Relaxed structures: MgAg2TiS4

Films of MgAg2TiS4 with (100) faces were cut to different thicknesses. Each has the bulk's composition, and bare surfaces. The in-plane lattice was held at the bulk's, and all atoms relaxed.

The (100) surface of MgAg2TiS4 (I-4), 5.6 Å film, relaxed in HSE06:
16
Lattice="11.0203 0 0 0 5.7697 0 0 0 18.4914" pbc="T T F"
S 8.999 3.792 7.056
Ag 7.325 2.084 7.271
S 6.099 0.044 7.51
S 1.721 4.193 7.875
Ag 2.606 0.595 8.36
Mg 10.684 3.033 8.64
Ti 7.976 5.145 8.556
S 9.692 0.753 9.079
S 4.182 2.132 9.412
Ti 2.466 3.51 9.935
Mg 5.174 5.622 9.851
Ag 8.117 2.29 10.131
S 7.231 4.462 10.616
S 0.589 2.841 10.982
Ag 1.815 0.801 11.221
S 3.489 4.862 11.435

The (100) surface of MgAg2TiS4 (I-4), 5.6 Å film, relaxed in PBEsol:
16
Lattice="11.0175 0 0 0 5.6456 0 0 0 18.4914" pbc="T T F"
S 9.002 3.67 7.036
Ag 7.351 2.007 7.36
S 6.098 0.026 7.489
S 1.668 4.204 7.871
Ag 2.619 0.634 8.434
Ti 7.96 4.976 8.575
Mg 10.663 2.971 8.684
S 9.727 0.644 9.152
S 4.218 2.179 9.34
Mg 5.154 5.497 9.808
Ti 2.451 3.492 9.916
Ag 8.127 2.188 10.057
S 7.176 4.264 10.621
S 0.589 2.797 11.002
Ag 1.842 0.815 11.131
S 3.493 4.798 11.456

The (100) surface of MgAg2TiS4 (I-4), 5.6 Å film, relaxed in r2SCAN:
16
Lattice="10.9961 0 0 0 5.7473 0 0 0 18.4914" pbc="T T F"
S 8.948 3.728 7.033
Ag 7.241 2.071 7.366
S 6.049 0.011 7.531
S 1.731 4.213 7.858
Ag 2.655 0.607 8.399
Mg 10.675 3.01 8.598
Ti 7.961 5.097 8.555
S 9.72 0.705 9.065
S 4.222 2.169 9.427
Ti 2.463 3.524 9.936
Mg 5.177 5.611 9.893
Ag 8.153 2.267 10.092
S 7.229 4.408 10.633
S 0.551 2.863 10.961
Ag 1.743 0.803 11.125
S 3.45 4.893 11.459

The (100) surface of MgAg2TiS4 (I-4), 8.5 Å film, relaxed in HSE06:
24
Lattice="11.0203 0 0 0 5.7697 0 0 0 21.3144" pbc="T T F"
Ag 7.705 2.96 6.32
S 9.412 4.653 6.312
S 6.432 0.989 6.447
Ti 7.973 0.074 7.67
Mg 10.165 3.382 8.157
Ag 2.592 0.084 9.02
S 9.46 1.308 9.04
S 6.89 4.421 9.053
S 1.271 3.922 9.206
S 4.228 1.707 9.45
Mg 5.669 0 10.657
Ag 10.967 0 10.657
Ti 2.751 2.885 10.657
Ag 8.151 2.885 10.657
S 4.228 4.063 11.865
S 1.271 1.848 12.109
S 6.89 1.349 12.261
S 9.46 4.462 12.275
Ag 2.592 5.686 12.294
Mg 10.165 2.388 13.157
Ti 7.973 5.696 13.644
S 6.432 4.78 14.868
S 9.412 1.117 15.002
Ag 7.705 2.81 14.995

The (100) surface of MgAg2TiS4 (I-4), 8.5 Å film, relaxed in PBEsol:
24
Lattice="11.0175 0 0 0 5.6456 0 0 0 21.3144" pbc="T T F"
S 9.393 4.61 6.406
S 6.398 1.056 6.568
Ag 7.654 3.003 6.642
Ti 7.972 0.135 7.765
Mg 10.029 3.486 8.421
S 6.878 4.275 9.081
Ag 2.608 0.106 9.199
S 9.514 1.269 9.166
S 1.309 3.825 9.181
S 4.281 1.706 9.378
Ag 0.096 0 10.657
Mg 5.624 0 10.657
Ti 2.787 2.823 10.657
Ag 8.159 2.823 10.657
S 4.281 3.939 11.937
S 1.309 1.821 12.133
S 9.514 4.376 12.148
Ag 2.608 5.54 12.116
S 6.878 1.37 12.233
Mg 10.029 2.159 12.893
Ti 7.972 5.511 13.549
Ag 7.654 2.642 14.673
S 6.398 4.59 14.747
S 9.393 1.036 14.908

The (100) surface of MgAg2TiS4 (I-4), 8.5 Å film, relaxed in r2SCAN:
24
Lattice="10.9961 0 0 0 5.7473 0 0 0 21.3144" pbc="T T F"
S 9.377 4.628 6.309
Ag 7.645 2.97 6.442
S 6.38 1.001 6.487
Ti 7.952 0.072 7.688
Mg 10.136 3.368 8.165
Ag 2.565 0.098 9.127
S 9.462 1.285 9.066
S 6.873 4.371 9.068
S 1.282 3.885 9.177
S 4.247 1.698 9.424
Ag 0.013 0 10.657
Mg 5.658 0 10.657
Ti 2.765 2.874 10.657
Ag 8.175 2.874 10.657
S 4.247 4.049 11.89
S 1.282 1.862 12.138
S 6.873 1.376 12.246
S 9.462 4.462 12.248
Ag 2.565 5.65 12.188
Mg 10.136 2.38 13.15
Ti 7.952 5.676 13.626
S 6.38 4.746 14.828
Ag 7.645 2.777 14.872
S 9.377 1.119 15.006

The (100) surface of MgAg2TiS4 (I-4), 11.3 Å film, relaxed in HSE06:
32
Lattice="11.0203 0 0 0 5.7697 0 0 0 24.1373" pbc="T T F"
Ag 7.705 2.896 6.318
S 9.401 4.592 6.273
S 6.433 0.925 6.421
Ti 7.977 0.021 7.644
Mg 10.279 3.318 8.056
S 9.49 1.279 8.957
Ag 2.584 0.131 9.112
S 6.868 4.42 9.066
S 1.274 3.941 9.225
S 4.24 1.791 9.399
Ag 8.216 2.871 10.539
Mg 5.563 0.028 10.557
Ag 10.922 0.014 10.661
Ti 2.755 2.906 10.661
S 4.024 4.346 11.88
S 1.453 1.603 11.975
S 6.963 1.282 12.162
S 9.534 4.308 12.257
Ag 5.412 2.871 13.476
Ti 8.265 5.748 13.476
Ag 2.706 0.014 13.598
Mg 0.053 2.857 13.581
S 9.75 1.094 14.738
S 6.784 4.714 14.912
Ag 8.094 2.754 15.025
S 1.358 4.235 15.071
S 3.98 1.606 15.18
Mg 4.769 5.337 16.081
Ti 2.467 2.864 16.493
S 0.923 1.96 17.717
Ag 2.195 5.758 17.819
S 3.891 4.062 17.865

The (100) surface of MgAg2TiS4 (I-4), 11.3 Å film, relaxed in PBEsol:
32
Lattice="11.0175 0 0 0 5.6456 0 0 0 24.1373" pbc="T T F"
S 9.318 4.5 6.363
S 6.347 0.951 6.641
Ag 7.593 2.905 6.738
Ti 7.963 0.037 7.783
Mg 10.153 3.384 8.299
S 9.554 1.205 9.082
S 1.354 3.834 9.178
S 6.89 4.227 9.174
S 4.274 1.79 9.399
Ag 2.598 0.15 9.461
Mg 5.572 0.045 10.576
Ag 8.255 2.717 10.602
Ag 11.012 5.533 10.643
Ti 2.783 2.869 10.692
S 1.43 1.525 11.932
S 4.062 4.284 11.959
S 6.939 1.298 12.205
S 9.57 4.185 12.178
Ti 8.292 5.6 13.445
Ag 2.746 0.106 13.536
Ag 5.504 2.935 13.495
Mg 0.063 2.778 13.561
S 9.783 1.032 14.739
Ag 8.107 2.672 14.676
S 1.381 4.242 14.963
S 6.862 4.634 14.959
S 4.046 1.618 15.055
Mg 4.645 5.084 15.839
Ti 2.454 2.785 16.354
Ag 2.084 5.564 17.399
S 0.838 1.872 17.496
S 3.809 3.968 17.774

The (100) surface of MgAg2TiS4 (I-4), 11.3 Å film, relaxed in r2SCAN:
32
Lattice="10.9961 0 0 0 5.7473 0 0 0 24.1373" pbc="T T F"
S 9.356 4.557 6.262
S 6.375 0.927 6.464
Ag 7.632 2.901 6.459
Ti 7.952 0.008 7.66
Mg 10.258 3.291 8.045
S 9.49 1.25 8.974
S 6.846 4.359 9.08
Ag 2.554 0.136 9.238
S 1.266 3.911 9.224
S 4.243 1.777 9.389
Ag 8.237 2.853 10.535
Mg 5.557 0.024 10.554
Ag 10.937 0.013 10.674
Ti 2.762 2.899 10.669
S 4.037 4.338 11.907
S 1.464 1.584 11.996
S 6.962 1.29 12.141
S 9.535 4.283 12.23
Ag 5.439 2.861 13.463
Ti 8.26 5.722 13.468
Ag 2.739 0.021 13.602
Mg 0.059 2.849 13.583
S 9.741 1.096 14.748
Ag 8.052 2.737 14.899
S 6.764 4.71 14.913
S 1.348 4.262 15.057
S 3.992 1.624 15.164
Mg 4.76 5.33 16.093
Ti 2.454 2.865 16.477
S 0.877 1.946 17.674
Ag 2.134 5.72 17.679
S 3.857 4.064 17.875

The (100) surface of MgAg2TiS4 (I-4), 14.1 Å film, relaxed in HSE06:
40
Lattice="11.0203 0 0 0 5.7697 0 0 0 26.9603" pbc="T T F"
S 9.388 4.614 6.24
Ag 7.68 2.921 6.307
S 6.417 0.941 6.416
Ti 7.976 0.039 7.621
Mg 10.24 3.353 8.044
S 9.472 1.307 8.94
Ag 2.602 0.104 9.05
S 6.914 4.407 9.05
S 1.278 3.926 9.172
S 4.243 1.77 9.359
Mg 5.594 0.023 10.519
Ag 10.973 0.053 10.573
Ti 2.756 2.891 10.611
Ag 8.221 2.865 10.606
S 4.049 4.313 11.813
S 1.455 1.615 11.968
S 6.93 1.264 12.164
S 9.577 4.411 12.209
Ag 2.768 0 13.48
Ti 8.263 0 13.48
Ag 5.414 2.885 13.48
Mg 11.001 2.885 13.48
S 9.577 1.358 14.751
S 6.93 4.506 14.797
S 1.455 4.154 14.993
S 4.049 1.457 15.147
Ti 2.756 2.879 16.35
Ag 8.221 2.905 16.354
Mg 5.594 5.747 16.441
Ag 10.973 5.717 16.388
S 4.243 3.999 17.601
S 1.278 1.844 17.789
S 6.914 1.363 17.911
Ag 2.602 5.666 17.911
S 9.472 4.463 18.021
Mg 10.24 2.417 18.916
Ti 7.976 5.731 19.339
S 6.417 4.828 20.545
S 9.388 1.156 20.72
Ag 7.68 2.849 20.653

The (100) surface of MgAg2TiS4 (I-4), 14.1 Å film, relaxed in PBEsol:
40
Lattice="11.0175 0 0 0 5.6456 0 0 0 26.9603" pbc="T T F"
S 9.329 4.546 6.362
S 6.337 0.992 6.648
Ag 7.604 2.937 6.693
Ti 7.969 0.08 7.772
Mg 10.069 3.469 8.365
S 9.532 1.255 9.096
S 1.32 3.819 9.185
S 6.98 4.234 9.186
Ag 2.635 0.092 9.41
S 4.266 1.766 9.383
Mg 5.62 0.052 10.555
Ag 0.046 5.616 10.604
Ag 8.279 2.72 10.724
Ti 2.769 2.843 10.674
S 4.076 4.259 11.888
S 1.444 1.536 11.999
S 6.904 1.298 12.232
S 9.588 4.325 12.165
Ag 2.75 0 13.48
Ti 8.268 0 13.48
Ag 5.342 2.823 13.48
Mg 10.986 2.823 13.48
S 6.904 4.347 14.728
S 9.588 1.321 14.796
S 1.444 4.11 14.962
S 4.076 1.386 15.072
Ag 8.279 2.926 16.236
Ti 2.769 2.802 16.286
Ag 0.046 0.029 16.357
Mg 5.62 5.594 16.405
S 4.266 3.88 17.577
Ag 2.635 5.554 17.551
S 6.98 1.412 17.774
S 1.32 1.827 17.776
S 9.532 4.391 17.864
Mg 10.069 2.177 18.595
Ti 7.969 5.565 19.189
Ag 7.604 2.709 20.267
S 6.337 4.654 20.312
S 9.329 1.1 20.598

The (100) surface of MgAg2TiS4 (I-4), 14.1 Å film, relaxed in r2SCAN:
40
Lattice="10.9961 0 0 0 5.7473 0 0 0 26.9603" pbc="T T F"
S 9.343 4.596 6.24
Ag 7.616 2.935 6.433
S 6.356 0.959 6.461
Ti 7.945 0.041 7.645
Mg 10.208 3.341 8.05
S 9.455 1.296 8.973
S 6.89 4.363 9.075
Ag 2.591 0.11 9.159
S 1.278 3.904 9.16
S 4.253 1.766 9.356
Mg 5.594 0.036 10.533
Ag 10.991 0.052 10.567
Ti 2.759 2.887 10.618
Ag 8.224 2.859 10.628
S 4.056 4.312 11.836
S 1.456 1.599 11.982
S 6.92 1.287 12.173
S 9.579 4.399 12.187
Ag 2.765 0 13.48
Ti 8.257 0 13.48
Ag 5.385 2.874 13.48
Mg 10.976 2.874 13.48
S 9.579 1.348 14.774
S 6.92 4.46 14.787
S 1.456 4.148 14.978
S 4.056 1.435 15.125
Ti 2.759 2.86 16.342
Ag 8.224 2.888 16.333
Mg 5.594 5.711 16.428
Ag 10.991 5.696 16.393
S 4.253 3.981 17.604
S 1.278 1.843 17.8
Ag 2.591 5.637 17.801
S 6.89 1.385 17.885
S 9.455 4.452 17.987
Mg 10.208 2.406 18.911
Ti 7.945 5.706 19.315
Ag 7.616 2.812 20.527
S 6.356 4.788 20.5
S 9.343 1.151 20.72
